Relaxed structures: Mg5Pt20Zn14Sn

A second Sn atom was put on Zn sites at different distances from the first, in Sn-doped MgPt4Zn3. All runs used one cell of 40 atoms, in which the atoms and the lattice relaxed.

Mg5Pt20Zn14Sn (I4/m), relaxed in r2SCAN:
{"group": "I4/m", "cell": {"a": 9.091, "c": 14.161}, "sites": [["Mg", "2a", 0, 0, 0], ["Mg", "8h", 0.1028, 0.691, 0.5], ["Pt", "8g", 0, 0.5, 0.1293], ["Pt", "16i", 0.0996, 0.1991, 0.1292], ["Pt", "16i", 0.1015, 0.2033, 0.3716], ["Sn", "2b", 0, 0, 0.5], ["Zn", "4e", 0, 0, 0.2507], ["Zn", "8h", 0.0999, 0.702, 0], ["Zn", "16i", 0.0993, 0.7007, 0.2503]]}

Mg5Pt20Zn14Sn (I4/m), relaxed in PBEsol:
{"group": "I4/m", "cell": {"a": 9.035, "c": 14.159}, "sites": [["Mg", "2a", 0, 0, 0], ["Mg", "8h", 0.1028, 0.6909, 0.5], ["Pt", "8g", 0, 0.5, 0.1297], ["Pt", "16i", 0.0995, 0.1991, 0.1295], ["Pt", "16i", 0.1016, 0.2033, 0.3714], ["Sn", "2b", 0, 0, 0.5], ["Zn", "4e", 0, 0, 0.251], ["Zn", "8h", 0.1, 0.702, 0], ["Zn", "16i", 0.0993, 0.7007, 0.2503]]}

Mg5Pt20Zn14Sn (I4/m), relaxed in r2SCAN+D3(BJ)-ATM:
{"group": "I4/m", "cell": {"a": 9.069, "c": 14.124}, "sites": [["Mg", "2a", 0, 0, 0], ["Mg", "8h", 0.1028, 0.6911, 0.5], ["Pt", "8g", 0, 0.5, 0.1292], ["Pt", "16i", 0.0996, 0.1991, 0.1291], ["Pt", "16i", 0.1015, 0.2033, 0.3716], ["Sn", "2b", 0, 0, 0.5], ["Zn", "4e", 0, 0, 0.2507], ["Zn", "8h", 0.0998, 0.702, 0], ["Zn", "16i", 0.0993, 0.7006, 0.2503]]}

Mg5Pt20Zn13Sn2 (I4), close pair, relaxed in r2SCAN:
{"group": "I4", "cell": {"a": 9.094, "c": 14.348}, "sites": [["Mg", "2a", 0, 0, 0.3996], ["Mg", "8c", 0.1013, 0.6916, 0.9008], ["Pt", "4b", 0, 0.5, 0.0283], ["Pt", "4b", 0, 0.5, 0.2718], ["Pt", "8c", 0.0996, 0.198, 0.528], ["Pt", "8c", 0.1011, 0.2032, 0.2726], ["Pt", "8c", 0.1017, 0.2024, 0.7717], ["Pt", "8c", 0.1028, 0.2059, 0.0277], ["Sn", "2a", 0, 0, 0.15], ["Sn", "2a", 0, 0, 0.8989], ["Zn", "2a", 0, 0, 0.6504], ["Zn", "8c", 0.0983, 0.7019, 0.6498], ["Zn", "8c", 0.0994, 0.7022, 0.3998], ["Zn", "8c", 0.1023, 0.6923, 0.1498]]}

Mg5Pt20Zn13Sn2 (I4), close pair, relaxed in PBEsol:
{"group": "I4", "cell": {"a": 9.035, "c": 14.357}, "sites": [["Mg", "2a", 0, 0, 0.3995], ["Mg", "8c", 0.1013, 0.6914, 0.9007], ["Pt", "4b", 0, 0.5, 0.0286], ["Pt", "4b", 0, 0.5, 0.2715], ["Pt", "8c", 0.0994, 0.1981, 0.5282], ["Pt", "8c", 0.1011, 0.2032, 0.2724], ["Pt", "8c", 0.1017, 0.2024, 0.7717], ["Pt", "8c", 0.103, 0.2061, 0.0278], ["Sn", "2a", 0, 0, 0.1497], ["Sn", "2a", 0, 0, 0.8992], ["Zn", "2a", 0, 0, 0.6507], ["Zn", "8c", 0.0983, 0.702, 0.6499], ["Zn", "8c", 0.0995, 0.7022, 0.3997], ["Zn", "8c", 0.1022, 0.6925, 0.1498]]}

Mg5Pt20Zn13Sn2 (I4), close pair, relaxed in r2SCAN+D3(BJ)-ATM:
{"group": "I4", "cell": {"a": 9.071, "c": 14.313}, "sites": [["Mg", "2a", 0, 0, 0.3996], ["Mg", "8c", 0.1013, 0.6917, 0.9008], ["Pt", "4b", 0, 0.5, 0.0282], ["Pt", "4b", 0, 0.5, 0.2719], ["Pt", "8c", 0.0996, 0.198, 0.5279], ["Pt", "8c", 0.1011, 0.2032, 0.2727], ["Pt", "8c", 0.1017, 0.2024, 0.7718], ["Pt", "8c", 0.1029, 0.206, 0.0276], ["Sn", "2a", 0, 0, 0.15], ["Sn", "2a", 0, 0, 0.8989], ["Zn", "2a", 0, 0, 0.6504], ["Zn", "8c", 0.0983, 0.7019, 0.6499], ["Zn", "8c", 0.0994, 0.7021, 0.3998], ["Zn", "8c", 0.1022, 0.6924, 0.1498]]}

Mg5Pt20Zn13Sn2 (C2/m), middle pair, relaxed in r2SCAN:
{"group": "C2/m", "cell": {"a": 12.885, "b": 14.271, "c": 9.111, "beta": 134.99}, "sites": [["Mg", "2b", 0, 0.5, 0], ["Mg", "4i", 0.1068, 0, 0.8189], ["Mg", "4i", 0.1972, 0.5, 0.6068], ["Pt", "4h", 0, 0.1305, 0.5], ["Pt", "4h", 0, 0.3699, 0.5], ["Pt", "8j", 0.0973, 0.3706, 0.2994], ["Pt", "8j", 0.0991, 0.1295, 0.2956], ["Pt", "8j", 0.1989, 0.3707, 0.0959], ["Pt", "8j", 0.2004, 0.1304, 0.1014], ["Sn", "4i", 0.1995, 0, 0.5974], ["Zn", "2a", 0, 0, 0], ["Zn", "4g", 0, 0.2509, 0], ["Zn", "4i", 0.0976, 0.5, 0.796], ["Zn", "8j", 0.1004, 0.2497, 0.7997], ["Zn", "8j", 0.2009, 0.25, 0.6]]}

Mg5Pt20Zn13Sn2 (C2/m), middle pair, relaxed in PBEsol:
{"group": "C2/m", "cell": {"a": 12.803, "b": 14.276, "c": 9.052, "beta": 134.99}, "sites": [["Mg", "2b", 0, 0.5, 0], ["Mg", "4i", 0.107, 0, 0.8192], ["Mg", "4i", 0.1972, 0.5, 0.607], ["Pt", "4h", 0, 0.1307, 0.5], ["Pt", "4h", 0, 0.3696, 0.5], ["Pt", "8j", 0.0974, 0.3704, 0.2996], ["Pt", "8j", 0.099, 0.1297, 0.2954], ["Pt", "8j", 0.1988, 0.3704, 0.0959], ["Pt", "8j", 0.2005, 0.1308, 0.1015], ["Sn", "4i", 0.1994, 0, 0.5973], ["Zn", "2a", 0, 0, 0], ["Zn", "4g", 0, 0.2509, 0], ["Zn", "4i", 0.0975, 0.5, 0.796], ["Zn", "8j", 0.1003, 0.2496, 0.7996], ["Zn", "8j", 0.2009, 0.2498, 0.5999]]}

Mg5Pt20Zn13Sn2 (C2/m), middle pair, relaxed in r2SCAN+D3(BJ)-ATM:
{"group": "C2/m", "cell": {"a": 12.852, "b": 14.237, "c": 9.088, "beta": 134.99}, "sites": [["Mg", "2b", 0, 0.5, 0], ["Mg", "4i", 0.1067, 0, 0.8187], ["Mg", "4i", 0.1972, 0.5, 0.6067], ["Pt", "4h", 0, 0.1305, 0.5], ["Pt", "4h", 0, 0.3699, 0.5], ["Pt", "8j", 0.0973, 0.3706, 0.2995], ["Pt", "8j", 0.099, 0.1294, 0.2955], ["Pt", "8j", 0.1988, 0.3707, 0.0959], ["Pt", "8j", 0.2004, 0.1304, 0.1014], ["Sn", "4i", 0.1995, 0, 0.5974], ["Zn", "2a", 0, 0, 0], ["Zn", "4g", 0, 0.2509, 0], ["Zn", "4i", 0.0977, 0.5, 0.796], ["Zn", "8j", 0.1004, 0.2497, 0.7997], ["Zn", "8j", 0.2009, 0.25, 0.6]]}

Mg5Pt20Zn13Sn2 (P1), far pair, relaxed in r2SCAN:
40
Lattice="-4.0678 -8.1377 0.0016 -8.1369 4.0695 0.002 2.0364 -6.1032 -7.1696" pbc="T T T"
Mg -1.964 -10.11 -7.16
Mg -2.088 -6.173 -7.162
Mg -6.1 -6.093 -7.159
Mg -6.05 -2.091 -7.156
Pt -4.077 -10.136 -5.335
Pt -10.135 -8.139 -5.334
Pt -6.105 -8.14 -5.333
Pt -2.07 -8.136 -5.328
Pt -8.125 -6.141 -5.332
Pt -4.073 -6.103 -5.334
Pt 0.002 -6.099 -5.337
Pt -6.064 -4.08 -5.332
Pt -2.061 -4.057 -5.337
Pt -4.057 -2.039 -5.327
Zn -8.121 -8.153 -3.582
Zn -4.086 -8.138 -3.582
Zn -10.238 -6.16 -3.581
Zn -6.042 -6.167 -3.578
Zn -2.078 -6.04 -3.587
Sn -8.134 -4.078 -3.583
Zn -4.056 -4.063 -3.583
Zn -0.007 -4.052 -3.592
Zn -6.044 -1.972 -3.581
Zn -2.031 -2.041 -3.585
Pt -6.108 -8.176 -1.833
Pt -8.175 -6.141 -1.823
Pt -4.036 -6.102 -1.832
Pt -10.208 -4.065 -1.833
Pt -2.019 -4.06 -1.836
Pt -6.061 -4.035 -1.829
Pt -8.132 -1.989 -1.831
Pt -4.057 -2.038 -1.841
Pt -0.008 -2.037 -1.836
Pt -6.113 0 -1.831
Sn -6.1 -6.094 -0.004
Mg -8.201 -4.009 -0.004
Zn -10.166 -2.026 -0.005
Zn -6.125 -2.026 -0.002
Zn -2.017 -2.04 -0.009
Zn -6.104 2.019 -0.003

Mg5Pt20Zn13Sn2 (P1), far pair, relaxed in PBEsol:
40
Lattice="-4.0419 -8.0846 0.0021 -8.0842 4.0425 0.0019 2.0232 -6.0628 -7.1741" pbc="T T T"
Mg -1.951 -10.042 -7.165
Mg -6.061 -6.053 -7.164
Mg -2.075 -6.134 -7.167
Mg -6.01 -2.078 -7.161
Pt -4.052 -10.07 -5.336
Pt -10.07 -8.085 -5.335
Pt -6.066 -8.086 -5.333
Pt -2.058 -8.083 -5.326
Pt -8.072 -6.101 -5.333
Pt -4.048 -6.064 -5.335
Pt 0.002 -6.059 -5.338
Pt -6.024 -4.053 -5.333
Pt -2.048 -4.031 -5.338
Pt -4.031 -2.024 -5.326
Zn -8.068 -8.098 -3.583
Zn -4.06 -8.084 -3.584
Zn -10.17 -6.12 -3.583
Zn -6.005 -6.125 -3.576
Zn -2.064 -6.002 -3.589
Sn -8.081 -4.053 -3.584
Zn -4.03 -4.037 -3.585
Zn -0.007 -4.025 -3.598
Zn -6.007 -1.959 -3.584
Zn -2.017 -2.028 -3.588
Pt -6.068 -8.123 -1.835
Pt -8.123 -6.103 -1.825
Pt -4.01 -6.061 -1.834
Pt -10.143 -4.04 -1.838
Pt -6.022 -4.008 -1.831
Pt -2.007 -4.033 -1.84
Pt -8.081 -1.975 -1.834
Pt -4.031 -2.024 -1.847
Pt -0.008 -2.025 -1.84
Pt -6.073 -0.001 -1.835
Sn -6.061 -6.054 -0.004
Mg -8.149 -3.982 -0.006
Zn -10.101 -2.013 -0.004
Zn -6.086 -2.014 -0.002
Zn -2.004 -2.026 -0.004
Zn -6.064 2.005 -0.003

Mg5Pt20Zn13Sn2 (P1), far pair, relaxed in r2SCAN+D3(BJ)-ATM:
40
Lattice="-4.0571 -8.1163 0.0017 -8.1153 4.0587 0.0018 2.0309 -6.087 -7.1522" pbc="T T T"
Mg -1.959 -10.084 -7.143
Mg -2.082 -6.156 -7.145
Mg -6.084 -6.077 -7.142
Mg -6.035 -2.085 -7.139
Pt -4.067 -10.109 -5.322
Pt -10.109 -8.117 -5.322
Pt -6.089 -8.118 -5.322
Pt -2.065 -8.115 -5.317
Pt -8.103 -6.124 -5.321
Pt -4.063 -6.087 -5.323
Pt 0.002 -6.083 -5.325
Pt -6.048 -4.069 -5.321
Pt -2.056 -4.046 -5.325
Pt -4.047 -2.033 -5.315
Zn -8.099 -8.131 -3.573
Zn -4.075 -8.116 -3.574
Zn -6.027 -6.15 -3.569
Zn -10.21 -6.143 -3.572
Zn -2.072 -6.025 -3.578
Sn -8.113 -4.068 -3.574
Zn -4.045 -4.053 -3.575
Zn -0.007 -4.041 -3.584
Zn -6.029 -1.967 -3.573
Zn -2.025 -2.036 -3.577
Pt -6.091 -8.154 -1.828
Pt -8.154 -6.125 -1.818
Pt -4.025 -6.086 -1.827
Pt -10.181 -4.055 -1.827
Pt -6.046 -4.024 -1.823
Pt -2.014 -4.049 -1.83
Pt -8.111 -1.984 -1.825
Pt -4.046 -2.032 -1.836
Pt -0.008 -2.032 -1.831
Pt -6.097 -0.001 -1.826
Sn -6.084 -6.078 -0.004
Mg -8.178 -3.999 -0.005
Zn -10.139 -2.021 -0.005
Zn -6.109 -2.02 -0.002
Zn -2.012 -2.035 -0.007
Zn -6.088 2.014 -0.003
